Crystal record: CuCdSi (Fmmm)

The starting structure is that of Al2Cu (I4/mcm), with Al replaced by equal parts of Cd and Si in one ordered arrangement.

Structure relaxed by PBEsol in the program VASP.

Computing times, on virtual CPUs of a shared server
Method | k-points | One run
PBEsol (VASP) | 10×10×10 | 5.5 min on 1 CPU
One run is the wall time to compute the 6-atom cell from scratch, at fixed geometry with those k-points, plus any analysis of its bands, orbitals and charges, which differs between methods.

A machine-learned potential finds that this structure, once disturbed, distorts and gains at least 91 meV per atom. The density of states is a broadened average over interpolated bands, and can be 20% or more from the value at the Fermi level itself.

{"space_group": "Fmmm (No. 69)", "abc_angstrom": [5.039, 8.203, 9.151], "angles": [90, 90, 90], "sites": [["Si", "8i", 0, 0, 0.3475], ["Cu", "8f", 0.25, 0.25, 0.25], ["Cd", "8h", 0, 0.1667, 0]]}

Property | PBEsol
Formation energy (eV/atom) | 0.173
Volume per atom (Å³) | 15.76
Density of states at E_F (states/eV per atom) | 0.33

It has no band gap in PBEsol. The machine-learned potential MACE-MPA-0 has no result, as it relaxes the parent to another structure.

In PBEsol it is unstable against its elements.